Crystal record: In2B2AsP3 (P3m1)

This crystal was built from In2Al2AsSb3 (P3m1; itself made from AlSb by substitution) by replacing Sb by P, then replacing Al by B.

How was it computed?
The geometry is from r2SCAN (our DFT code, 500 eV cutoff) under symmetry constraints. Values from the hybrid HSE06 (our DFT code) and PBEsol (our DFT code) follow a separate relaxation.

Computing times, on virtual CPUs of a shared AMD EPYC server
Method | k-points | One run
r2SCAN (our DFT code) | 11×11×3 | 57 s on 1 CPU
r2SCAN (GPAW) | 11×11×3 | not given
PBEsol (our DFT code) | 11×11×3 | 31 s on 1 CPU
rSCAN (GPAW) | 11×11×3 | not given
TASK (VASP) | 11×11×3 | not given
HSE06 (our DFT code) | 10×10×3 | 78 s on 4 CPUs
One run is the wall time to compute the 8-atom cell from scratch, at fixed geometry with those k-points, plus any analysis of its bands, orbitals and charges, which differs between methods.

An atom moved by 1.0 Å as the cell relaxed, so its bonds may not be those that it was built with. The cell's proportions changed by 60% as it relaxed. A machine-learned potential finds that this structure, once disturbed, distorts and gains at least 159 meV per atom. The formation energy's elemental references include orthorhombic P. HSE06 tends to make a metal's bands too wide and its moments too large, so a GGA is often nearer to measurement. The density of states is a broadened average over interpolated bands, and can be 20% or more from the value at the Fermi level itself.

Where are the atoms?
The crystal is trigonal (P3m1). Its primitive cell in POSCAR format:
In2B2AsP3
1.0
3.113 0 0
-1.5565 2.696 0
0 0 17.5704
B As In P
2 1 2 3
Direct
0.3333 0.6667 0.9924
0.3333 0.6667 0.5022
0.3333 0.6667 0.1105
0.6667 0.3333 0.3115
0.6667 0.3333 0.8037
0.6667 0.3333 0.4632
0.6667 0.3333 0.955
0.3333 0.6667 0.6118

What does the calculation predict?
Method | Formation energy (eV/atom) | Volume per atom (Å³) | Density of states at E_F (states/eV per atom) | Highest phonon at Γ (cm⁻¹)
r2SCAN | 0.044 | 18.43 | 0.28 | 832
HSE06 | 0.080 | 17.87 | 0.22 | 855
PBEsol | 0.059 | 17.19 | 0.36 | 840

It has no band gap in r2SCAN. It has none in HSE06 either.

What is known of its stability?
At 0 K, r2SCAN finds a vibration that is very soft or unstable. In r2SCAN it is unstable against its elements.